AgInSe2 (Pmn21)

AgInSe2 was built from AgInSe2 (I-42d) by rearranging the Ag and In atoms into a pattern of space group Pmn21.

Structure relaxed by r2SCAN in the program VASP. Relaxed separately: PBEsol (VASP) and the machine-learned potential PET-OMat-S.

Computing times, on virtual CPUs of a shared Intel Xeon server
Method | k-points | One run
r2SCAN (VASP) | 10×5×7 | not given
r2SCAN (GPAW) | 10×5×7 | 11 min on 8 CPUs
PBEsol (VASP) | 10×5×7 | not given
LAK (VASP) | 10×5×7 | not given
SCAN+rVV10 (VASP) | 10×5×7 | not given
HSE06 (VASP) | 10×6×6 | not given
PET-OMat-S | n/a | under 1 s on 1 CPU
One run is the wall time to compute the 8-atom cell from scratch, at fixed geometry with those k-points, plus any analysis of its bands, orbitals and charges, which differs between methods. HSE06 (VASP) takes its exact exchange from every second k-point along each axis.

The density of states is a broadened average over interpolated bands, and can be 20% or more from the value at the Fermi level itself.

The crystal is orthorhombic (Pmn21). Its primitive cell in POSCAR format:
AgInSe2
1.0
3.0645 -3.0645 0
6.106 6.106 0
0 0 6.069
Se Ag In
4 2 2
Direct
0.9996 0.2482 0.7542
0.9996 0.7513 0.7459
0.4996 0.4991 0.2459
0.4996 0.0022 0.2542
0.4996 0.2418 0.5186
0.9996 0.0086 0.0186
0.4996 0.7596 0.4813
0.9996 0.4908 0.9813

Formation energy (eV/atom): r2SCAN gives −0.465, PBEsol gives −0.313, PET-OMat-S gives −0.373
Volume per atom (Å³): r2SCAN gives 28.39, PBEsol gives 27.56, PET-OMat-S gives 29.34
Bulk modulus (GPa): PET-OMat-S gives 41
Density of states within 0.4 eV of E_F (states/eV per atom): r2SCAN gives 0.07, PBEsol gives 0.10

It has no band gap in r2SCAN, and the states at the Fermi level are mainly Se p and Ag d. It has none in HSE06 either.

A sample of this composition has been made, with a cell that fits I-42d (quoted by Ozaki and Adachi, 2006).

At 0 K, PET-OMat-S finds no imaginary vibration in a supercell of 32 atoms.